Crystal record: PrNi2BGe (Cmcm)

The starting structure is that of YOs2SiC (Cmcm), with Y replaced by Pr, Os replaced by Ni, C replaced by B, and Si replaced by Ge.

Method
VASP relaxed the atoms and the lattice in PBE, with PBE PAW potentials (B, Ni_pv, Ge_d, Pr_3), a 520 eV cutoff, Gaussian smearing of 0.1 eV and 7×7×4 k-points along the computed cell's own vectors. The spins are collinear and spin–orbit coupling is left out, so no moment has an orbital part. An atom's moment is the part within a sphere round it, so the atoms' moments needn't add up to the cell's.

Computing times, on virtual CPUs of a shared Intel Xeon server
Method | k-points | Work | Runs | Total CPU time
PBE (VASP) | 7×7×4 | 1 cell of 10 atoms, relaxed | 6 | 2.3 h
A total includes any relaxation, mostly from another method's geometry, and further runs for band edges, spin states, other properties or references, whose cells and meshes can differ.

The 4f electrons of Pr are frozen in the core, as in Pr³⁺, so no computed moment includes theirs. By Hund's rules the free ion has 3.2 μB, from spin and orbit together, and a crystal's field can lower that. The PBE formation energy is against the pure elements, each relaxed by the same method, and has no fitted corrections. In a test on known compounds, such values lay typically 0.05 eV per atom from measured enthalpies, and over 0.18 in one case of ten. It doesn't show whether the crystal is stable against other compounds.

Structure
The crystal is orthorhombic, Cmcm (No. 63), with a = 4.061 Å, b = 10.986 Å, c = 6.890 Å. These and the sites are of the conventional cell, and the computed one has 10 atoms.

Element | Site | Position | Spin moment in PBE, without the 4f electrons of Pr (μB)
B | 4a | 0, 0, 0 | 0.00
Ni | 8f | 0, 0.1645, 0.0621 | 0.00
Ge | 4c | 0, 0.7251, 1/4 | 0.00
Pr | 4c | 0, 0.4418, 1/4 | 0.00

Results
Net spin moment of the 10-atom cell, without the 4f electrons of Pr: PBE gives 0.00 μB
Formation energy: PBE gives −0.406 eV/atom
Volume: PBE gives 15.37 Å³ per atom

In PBE the state given has no atom with a moment of 0.1 μB or more, and no gap or one of under 0.1 eV. Its spins started with sizes of 1.5 μB on Ni. The crystal was first relaxed from a start with parallel spins, and two other patterns of signs were then tried at that geometry. Both ended with much the same moments as the first. An order that wasn't tried may lie lower. The relaxation kept the symmetry of the atoms and their starting spins. Any distortions of under 0.02 Å were then averaged out.